Relaxed structures: GeSiO4

In GeSiO4, every Ge atom was replaced by C, Ti or Sn. Each began in the structure of GeSiO4, and the atoms and the lattice relaxed within its symmetry.

SnSiO4 (F-43m), held on the lattice of GeSiO4, relaxed in PBEsol (Quantum ESPRESSO):
{"group": "F-43m", "cell": {"a": 7.688}, "sites": [["O", "16e", 0.135, 0.135, 0.635], ["Si", "4d", 0.25, 0.25, 0.75], ["Sn", "4b", 0, 0, 0.5]]}
